Relaxed structures: CsRbK4Br6

In CsRbK4Br6, every Br atom was replaced by Cl or I. Each began in the structure of CsRbK4Br6, and the atoms and the lattice relaxed within its symmetry.

CsRbK4Br6 (C2/m), relaxed in HSE06 (VASP):
{"group": "C2/m", "cell": {"a": 25.169, "b": 4.825, "c": 8.366, "beta": 109.4}, "sites": [["Br", "4i", 0.0901, 0.5, 0.2488], ["Br", "4i", 0.0931, 0, 0.7675], ["Br", "4i", 0.2489, 0.5, 0.7458], ["Cs", "2d", 0, 0.5, 0.5], ["K", "4i", 0.1697, 0, 0.5012], ["K", "4i", 0.1719, 0.5, 0.0068], ["Rb", "2a", 0, 0, 0]]}

CsRbK4Br6 (C2/m), relaxed in PBEsol (VASP):
{"group": "C2/m", "cell": {"a": 24.719, "b": 4.738, "c": 8.215, "beta": 109.41}, "sites": [["Br", "4i", 0.0902, 0.5, 0.2487], ["Br", "4i", 0.0933, 0, 0.768], ["Br", "4i", 0.2488, 0.5, 0.7454], ["Cs", "2d", 0, 0.5, 0.5], ["K", "4i", 0.1695, 0, 0.5009], ["K", "4i", 0.1722, 0.5, 0.0072], ["Rb", "2a", 0, 0, 0]]}

CsRbK4Cl6 (C2/m), relaxed in PBEsol (VASP):
{"group": "C2/m", "cell": {"a": 23.601, "b": 4.52, "c": 7.839, "beta": 109.39}, "sites": [["Cl", "4i", 0.0904, 0.5, 0.2486], ["Cl", "4i", 0.0937, 0, 0.7688], ["Cl", "4i", 0.2487, 0.5, 0.7453], ["Cs", "2d", 0, 0.5, 0.5], ["K", "4i", 0.1698, 0, 0.5011], ["K", "4i", 0.1723, 0.5, 0.0074], ["Rb", "2a", 0, 0, 0]]}

CsRbK4Cl6 (C2/m), relaxed in r2SCAN (VASP):
{"group": "C2/m", "cell": {"a": 23.843, "b": 4.553, "c": 7.898, "beta": 109.33}, "sites": [["Cl", "4i", 0.0911, 0.5, 0.2482], ["Cl", "4i", 0.0948, 0, 0.7706], ["Cl", "4i", 0.2486, 0.5, 0.7446], ["Cs", "2d", 0, 0.5, 0.5], ["K", "4i", 0.17, 0, 0.5011], ["K", "4i", 0.173, 0.5, 0.0082], ["Rb", "2a", 0, 0, 0]]}

CsRbK4Cl6 (C2/m), relaxed in LDA (SIESTA):
{"group": "C2/m", "cell": {"a": 22.834, "b": 4.398, "c": 7.622, "beta": 109.48}, "sites": [["Cl", "4i", 0.0912, 0.5, 0.9338], ["Cl", "4i", 0.0946, 0, 0.4186], ["Cl", "4i", 0.2485, 0.5, 0.7526], ["Cs", "2d", 0, 0.5, 0.5], ["K", "4i", 0.1696, 0, 0.8384], ["K", "4i", 0.1731, 0.5, 0.3376], ["Rb", "2a", 0, 0, 0]]}

CsRbK4I6 (C2/m), relaxed in PBEsol (VASP):
{"group": "C2/m", "cell": {"a": 26.383, "b": 5.06, "c": 8.772, "beta": 109.41}, "sites": [["Cs", "2d", 0, 0.5, 0.5], ["I", "4i", 0.0899, 0.5, 0.2487], ["I", "4i", 0.0928, 0, 0.7672], ["I", "4i", 0.2488, 0.5, 0.7454], ["K", "4i", 0.1691, 0, 0.5007], ["K", "4i", 0.1721, 0.5, 0.007], ["Rb", "2a", 0, 0, 0]]}

CsRbK4I6 (C2/m), relaxed in r2SCAN (VASP):
{"group": "C2/m", "cell": {"a": 26.767, "b": 5.123, "c": 8.883, "beta": 109.37}, "sites": [["Cs", "2d", 0, 0.5, 0.5], ["I", "4i", 0.0903, 0.5, 0.2486], ["I", "4i", 0.0934, 0, 0.7683], ["I", "4i", 0.2488, 0.5, 0.7453], ["K", "4i", 0.1693, 0, 0.5009], ["K", "4i", 0.1724, 0.5, 0.0074], ["Rb", "2a", 0, 0, 0]]}

CsRbK4I6 (C2/m), relaxed in LDA (SIESTA):
{"group": "C2/m", "cell": {"a": 25.377, "b": 4.911, "c": 8.49, "beta": 109.46}, "sites": [["Cs", "2d", 0, 0.5, 0.5], ["I", "4i", 0.0907, 0.5, 0.9338], ["I", "4i", 0.0941, 0, 0.4181], ["I", "4i", 0.2485, 0.5, 0.7537], ["K", "4i", 0.1684, 0, 0.8369], ["K", "4i", 0.1734, 0.5, 0.3384], ["Rb", "2a", 0, 0, 0]]}

CsRbK4Cl6 (C2/m), held on the lattice of CsRbK4Br6, relaxed in HSE06 (VASP):
{"group": "C2/m", "cell": {"a": 25.169, "b": 4.825, "c": 8.366, "beta": 109.4}, "sites": [["Cl", "4i", 0.0892, 0.5, 0.2486], ["Cl", "4i", 0.092, 0, 0.7659], ["Cl", "4i", 0.2491, 0.5, 0.7457], ["Cs", "2d", 0, 0.5, 0.5], ["K", "4i", 0.17, 0.5, 0.0049], ["K", "4i", 0.1706, 0, 0.5023], ["Rb", "2a", 0, 0, 0]]}

CsRbK4Cl6 (C2/m), held on the lattice of CsRbK4Br6, relaxed in PBEsol (VASP):
{"group": "C2/m", "cell": {"a": 24.719, "b": 4.738, "c": 8.215, "beta": 109.41}, "sites": [["Cl", "4i", 0.0891, 0.5, 0.2487], ["Cl", "4i", 0.0918, 0, 0.7656], ["Cl", "4i", 0.2491, 0.5, 0.746], ["Cs", "2d", 0, 0.5, 0.5], ["K", "4i", 0.1702, 0.5, 0.005], ["K", "4i", 0.1703, 0, 0.5021], ["Rb", "2a", 0, 0, 0]]}

CsRbK4Cl6 (C2/m), held on the lattice of CsRbK4Br6, relaxed in r2SCAN (VASP):
{"group": "C2/m", "cell": {"a": 25.003, "b": 4.78, "c": 8.29, "beta": 109.35}, "sites": [["Cl", "4i", 0.0899, 0.5, 0.2487], ["Cl", "4i", 0.0931, 0, 0.7675], ["Cl", "4i", 0.2491, 0.5, 0.7459], ["Cs", "2d", 0, 0.5, 0.5], ["K", "4i", 0.1706, 0, 0.5023], ["K", "4i", 0.1709, 0.5, 0.0059], ["Rb", "2a", 0, 0, 0]]}

CsRbK4Cl6 (C2/m), held on the lattice of CsRbK4Br6, relaxed in LDA (SIESTA):
{"group": "C2/m", "cell": {"a": 23.856, "b": 4.605, "c": 7.973, "beta": 109.46}, "sites": [["Cl", "4i", 0.0896, 0.5, 0.9302], ["Cl", "4i", 0.0922, 0, 0.4181], ["Cl", "4i", 0.2491, 0.5, 0.7517], ["Cs", "2d", 0, 0.5, 0.5], ["K", "4i", 0.1699, 0, 0.838], ["K", "4i", 0.1706, 0.5, 0.3359], ["Rb", "2a", 0, 0, 0]]}
